Relaxed structures: RbFeCl3

Biaxial strain was applied to RbFeCl3 in the (0001) plane. Positive strain is tensile. The atoms and the rest of the lattice relaxed, so that the only stress is the imposed one.

RbFeCl3 (P63/mmc), -2% biaxial strain in the (0001) plane, spin-polarized, relaxed in r2SCAN (our DFT code):
{"group": "P6_3/mmc", "cell": {"a": 6.971, "c": 5.932}, "sites": [["Cl", "6h", 0.1635, 0.327, 0.25], ["Fe", "2a", 0, 0, 0], ["Rb", "2d", "1/3", "2/3", 0.75]]}

RbFeCl3 (P63/mmc), -2% biaxial strain in the (0001) plane, spin-polarized, relaxed in PBEsol (VASP):
{"group": "P6_3/mmc", "cell": {"a": 6.895, "c": 5.705}, "sites": [["Cl", "6h", 0.1646, 0.3293, 0.25], ["Fe", "2a", 0, 0, 0], ["Rb", "2d", "1/3", "2/3", 0.75]]}

RbFeCl3 (P63/mmc), -1% biaxial strain in the (0001) plane, spin-polarized, relaxed in r2SCAN (our DFT code):
{"group": "P6_3/mmc", "cell": {"a": 7.043, "c": 5.906}, "sites": [["Cl", "6h", 0.1626, 0.3251, 0.25], ["Fe", "2a", 0, 0, 0], ["Rb", "2d", "1/3", "2/3", 0.75]]}

RbFeCl3 (P63/mmc), -1% biaxial strain in the (0001) plane, spin-polarized, relaxed in PBEsol (VASP):
{"group": "P6_3/mmc", "cell": {"a": 6.965, "c": 5.671}, "sites": [["Cl", "6h", 0.1638, 0.3276, 0.25], ["Fe", "2a", 0, 0, 0], ["Rb", "2d", "1/3", "2/3", 0.75]]}

RbFeCl3 (P63/mmc), +1% biaxial strain in the (0001) plane, spin-polarized, relaxed in r2SCAN (our DFT code):
{"group": "P6_3/mmc", "cell": {"a": 7.185, "c": 5.86}, "sites": [["Cl", "6h", 0.1606, 0.3212, 0.25], ["Fe", "2a", 0, 0, 0], ["Rb", "2d", "1/3", "2/3", 0.75]]}

RbFeCl3 (P63/mmc), +1% biaxial strain in the (0001) plane, spin-polarized, relaxed in PBEsol (VASP):
{"group": "P6_3/mmc", "cell": {"a": 7.106, "c": 5.615}, "sites": [["Cl", "6h", 0.1619, 0.3237, 0.25], ["Fe", "2a", 0, 0, 0], ["Rb", "2d", "1/3", "2/3", 0.75]]}

RbFeCl3 (P63/mmc), +2% biaxial strain in the (0001) plane, spin-polarized, relaxed in r2SCAN (our DFT code):
{"group": "P6_3/mmc", "cell": {"a": 7.256, "c": 5.84}, "sites": [["Cl", "6h", 0.1595, 0.319, 0.25], ["Fe", "2a", 0, 0, 0], ["Rb", "2d", "1/3", "2/3", 0.75]]}

RbFeCl3 (P63/mmc), +2% biaxial strain in the (0001) plane, spin-polarized, relaxed in PBEsol (VASP):
{"group": "P6_3/mmc", "cell": {"a": 7.176, "c": 5.591}, "sites": [["Cl", "6h", 0.1608, 0.3217, 0.25], ["Fe", "2a", 0, 0, 0], ["Rb", "2d", "1/3", "2/3", 0.75]]}

RbFeCl3 (P63/mmc), +2% biaxial strain in the (0001) plane, other dimensions held, spin-polarized, relaxed in r2SCAN (our DFT code):
{"group": "P6_3/mmc", "cell": {"a": 7.256, "c": 5.882}, "sites": [["Cl", "6h", 0.1591, 0.3182, 0.25], ["Fe", "2a", 0, 0, 0], ["Rb", "2d", "1/3", "2/3", 0.75]]}

RbFeCl3 (P63/mmc), +2% biaxial strain in the (0001) plane, other dimensions held, spin-polarized, relaxed in PBEsol (VASP):
{"group": "P6_3/mmc", "cell": {"a": 7.176, "c": 5.642}, "sites": [["Cl", "6h", 0.1603, 0.3206, 0.25], ["Fe", "2a", 0, 0, 0], ["Rb", "2d", "1/3", "2/3", 0.75]]}
